Relaxed structures: Ni2AsI

Hydrostatic pressure was applied to Ni2AsI. The atoms and the lattice relaxed at each pressure.

Ni2AsI (R3m), unstable to distortion according to a learned potential, relaxed in r2SCAN+rVV10 (VASP):
{"group": "R3m", "cell": {"a": 3.691, "c": 20.4}, "sites": [["As", "3a", 0, 0, 0.3538], ["I", "3a", 0, 0, 0.8651], ["Ni", "3a", 0, 0, 0.0642], ["Ni", "3a", 0, 0, 0.4668]]}

Ni2AsI (R3m), unstable to distortion according to a learned potential, relaxed in rev-vdW-DF2 (VASP):
{"group": "R3m", "cell": {"a": 3.705, "c": 20.199}, "sites": [["As", "3a", 0, 0, 0.6487], ["I", "3a", 0, 0, 0.1333], ["Ni", "3a", 0, 0, 0.5327], ["Ni", "3a", 0, 0, 0.9353]]}

Ni2AsI (R3m), at 0.5 GPa, relaxed in r2SCAN+rVV10 (VASP):
{"group": "R3m", "cell": {"a": 3.684, "c": 20.216}, "sites": [["As", "3a", 0, 0, 0.647], ["I", "3a", 0, 0, 0.1343], ["Ni", "3a", 0, 0, 0.5329], ["Ni", "3a", 0, 0, 0.9358]]}

Ni2AsI (R3m), at 0.5 GPa, relaxed in rev-vdW-DF2 (VASP):
{"group": "R3m", "cell": {"a": 3.696, "c": 20.046}, "sites": [["As", "3a", 0, 0, 0.6494], ["I", "3a", 0, 0, 0.1328], ["Ni", "3a", 0, 0, 0.5325], ["Ni", "3a", 0, 0, 0.9353]]}

Ni2AsI (R3m), at 1 GPa, relaxed in r2SCAN+rVV10 (VASP):
{"group": "R3m", "cell": {"a": 3.677, "c": 20.063}, "sites": [["As", "3a", 0, 0, 0.6476], ["I", "3a", 0, 0, 0.1338], ["Ni", "3a", 0, 0, 0.5327], ["Ni", "3a", 0, 0, 0.9359]]}

Ni2AsI (R3m), at 1 GPa, relaxed in rev-vdW-DF2 (VASP):
{"group": "R3m", "cell": {"a": 3.689, "c": 19.912}, "sites": [["As", "3a", 0, 0, 0.35], ["I", "3a", 0, 0, 0.8678], ["Ni", "3a", 0, 0, 0.0646], ["Ni", "3a", 0, 0, 0.4677]]}

Ni2AsI (R3m), at 1.5 GPa, relaxed in r2SCAN+rVV10 (VASP):
{"group": "R3m", "cell": {"a": 3.67, "c": 19.933}, "sites": [["As", "3a", 0, 0, 0.3518], ["I", "3a", 0, 0, 0.8667], ["Ni", "3a", 0, 0, 0.0641], ["Ni", "3a", 0, 0, 0.4675]]}

Ni2AsI (R3m), at 1.5 GPa, relaxed in rev-vdW-DF2 (VASP):
{"group": "R3m", "cell": {"a": 3.681, "c": 19.792}, "sites": [["As", "3a", 0, 0, 0.3494], ["I", "3a", 0, 0, 0.8682], ["Ni", "3a", 0, 0, 0.0646], ["Ni", "3a", 0, 0, 0.4678]]}
